Relaxed structures: ZrSn2S5Se

Sheets with different numbers of layers were taken from layered ZrSn2S5Se, stacked as in the bulk. Each sheet stands free in vacuum, and its atoms and in-plane lattice relaxed.

ZrSn2S5Se (Cm), relaxed in HSE06+D3 (VASP):
{"group": "Cm", "cell": {"a": 13.863, "b": 3.668, "c": 8.905, "beta": 106.66}, "sites": [["S", "2a", 0.0358, 0, 0.3091], ["S", "2a", 0.2021, 0.5, 0.6312], ["S", "2a", 0.3022, 0, 0.3648], ["S", "2a", 0.3612, 0, 0.9677], ["S", "2a", 0.4665, 0.5, 0.7041], ["Se", "2a", 0.1369, 0.5, 0.0215], ["Sn", "2a", 0.169, 0.5, 0.3307], ["Sn", "2a", 0.335, 0, 0.6618], ["Zr", "2a", 0.4913, 0.5, 0.0092]]}

ZrSn2S5Se (Cm), relaxed in rVV10 (our DFT code):
{"group": "Cm", "cell": {"a": 13.562, "b": 3.748, "c": 8.861, "beta": 103.76}, "sites": [["S", "2a", 0.0314, 0, 0.3142], ["S", "2a", 0.1981, 0.5, 0.6327], ["S", "2a", 0.3102, 0, 0.3576], ["S", "2a", 0.3559, 0, 0.9739], ["S", "2a", 0.4731, 0.5, 0.7067], ["Se", "2a", 0.1369, 0.5, 0.0131], ["Sn", "2a", 0.1711, 0.5, 0.3261], ["Sn", "2a", 0.3371, 0, 0.659], ["Zr", "2a", 0.4863, 0.5, 0.0167]]}

ZrSn2S5Se (Cm), relaxed in LDA (CP2K):
{"group": "Cm", "cell": {"a": 13.139, "b": 3.636, "c": 8.612, "beta": 103.85}, "sites": [["S", "2a", 0.0298, 0, 0.3159], ["S", "2a", 0.197, 0.5, 0.6343], ["S", "2a", 0.31, 0, 0.3573], ["S", "2a", 0.3545, 0, 0.9741], ["S", "2a", 0.4742, 0.5, 0.7043], ["Se", "2a", 0.1395, 0.5, 0.0123], ["Sn", "2a", 0.1699, 0.5, 0.3263], ["Sn", "2a", 0.3369, 0, 0.6606], ["Zr", "2a", 0.4883, 0.5, 0.015]]}

A sheet of ZrSn2S5Se (Cm), 1 layer, relaxed in HSE06+D3 (VASP):
9
Lattice="9.7629 -0.0006 0 -0.6899 3.6054 0 0 0 16.1271" pbc="T T F"
Se 0.636 1.99 6.511
S 4.182 0.8 6.575
S 7.003 3.209 6.656
Sn 6.256 1.197 8.012
Sn 2.794 2.403 8.008
Zr 0.004 0.001 8.247
S 2.179 0.417 9.529
S 4.892 2.805 9.461
S 8.347 1.597 9.593

A sheet of ZrSn2S5Se (Cm), 1 layer, relaxed in rVV10 (our DFT code):
9
Lattice="9.9374 -0.0043 0 -0.7036 3.677 0 0 0 16.1271" pbc="T T F"
S 4.259 0.815 6.47
Se 0.585 2.018 6.531
S 7.203 3.284 6.646
Sn 2.826 2.447 7.94
Sn 6.359 1.217 7.956
Zr 0.02 0.004 8.382
S 4.959 2.855 9.447
S 2.237 0.428 9.558
S 8.488 1.624 9.664

A sheet of ZrSn2S5Se (Cm), 1 layer, relaxed in r2SCAN+D3(BJ) (our DFT code):
9
Lattice="9.7883 -0.0029 0 -0.6926 3.6194 0 0 0 16.1271" pbc="T T F"
Se 0.636 1.998 6.509
S 4.195 0.803 6.562
S 7.023 3.22 6.651
Sn 6.273 1.2 8.013
Sn 2.801 2.412 8.004
Zr 0.008 0.001 8.253
S 2.183 0.418 9.535
S 4.9 2.814 9.471
S 8.364 1.6 9.594

A sheet of ZrSn2S5Se (Cm), 1 layer, relaxed in LDA (CP2K):
9
Lattice="9.6358 -0.0055 0 -0.6828 3.5681 0 0 0 16.1271" pbc="T T F"
S 4.121 0.789 6.505
Se 0.561 1.957 6.562
S 6.986 3.186 6.664
Sn 2.738 2.373 7.944
Sn 6.172 1.181 7.955
Zr 0.026 0.005 8.371
S 4.811 2.77 9.413
S 2.191 0.419 9.54
S 8.205 1.57 9.638

A sheet of ZrSn2S5Se (Cm), 2 layers, relaxed in HSE06+D3 (VASP):
18
Lattice="9.7626 -0.0001 0 -0.6897 3.6043 0 0 0 22.0865" pbc="T T F"
Se 0.638 1.99 6.374
S 4.175 0.799 6.471
S 6.98 3.204 6.538
Sn 6.248 1.196 7.909
Sn 2.784 2.401 7.901
Zr 9.069 3.603 8.098
S 2.16 0.413 9.408
S 4.883 2.803 9.356
S 8.35 1.598 9.454
S 0.733 2.008 12.649
Se 6.945 3.197 12.605
S 4.256 0.814 12.734
Sn 0.036 0.007 14.085
Sn 2.81 2.406 14.079
Zr 6.319 1.209 14.341
S 2.137 0.409 15.529
S 8.501 1.627 15.61
S 4.891 2.804 15.68

A sheet of ZrSn2S5Se (Cm), 2 layers, relaxed in rVV10 (our DFT code):
18
Lattice="9.953 -0.0024 0 -0.704 3.6792 0 0 0 22.0865" pbc="T T F"
S 4.256 0.814 6.503
Se 0.6 2.022 6.483
S 7.163 3.278 6.641
Sn 6.359 1.217 7.992
Sn 2.817 2.446 7.964
Zr 0.009 0.002 8.301
S 4.957 2.855 9.487
S 2.203 0.422 9.555
S 8.521 1.63 9.616
S 0.754 2.051 12.429
Se 7.02 3.25 12.514
S 4.42 0.846 12.603
Sn 0.024 0.005 13.907
Sn 2.863 2.455 13.905
Zr 6.459 1.236 14.362
S 2.166 0.414 15.398
S 8.685 1.662 15.524
S 4.98 2.86 15.635

A sheet of ZrSn2S5Se (Cm), 2 layers, relaxed in r2SCAN+D3(BJ) (our DFT code):
18
Lattice="9.7894 -0.0019 0 -0.6923 3.6178 0 0 0 22.0865" pbc="T T F"
S 4.188 0.801 6.547
Se 0.642 1.998 6.452
S 6.998 3.214 6.617
Sn 6.266 1.199 7.996
Sn 2.791 2.409 7.984
Zr 0.001 0 8.183
S 2.162 0.414 9.501
S 8.374 1.602 9.536
S 4.893 2.811 9.457
S 0.736 2.016 12.548
Se 6.961 3.207 12.522
S 4.272 0.817 12.641
Sn 0.037 0.007 13.997
Sn 2.82 2.415 13.993
Zr 6.338 1.213 14.265
S 2.139 0.409 15.451
S 8.523 1.631 15.532
S 4.897 2.812 15.598

A sheet of ZrSn2S5Se (Cm), 2 layers, relaxed in LDA (CP2K):
18
Lattice="9.6549 -0.0034 0 -0.6833 3.5709 0 0 0 22.0865" pbc="T T F"
Se 0.582 1.962 6.596
S 4.104 0.785 6.671
S 6.913 3.174 6.762
Sn 6.162 1.179 8.117
Sn 2.713 2.37 8.1
Zr 8.968 3.567 8.354
S 2.119 0.405 9.65
S 4.805 2.77 9.582
S 8.256 1.58 9.686
S 0.738 1.992 12.355
Se 6.82 3.156 12.435
S 4.303 0.823 12.515
Sn 0.036 0.007 13.804
Sn 2.798 2.386 13.801
Zr 6.285 1.203 14.237
S 2.118 0.405 15.259
S 8.461 1.619 15.396
S 4.822 2.774 15.501
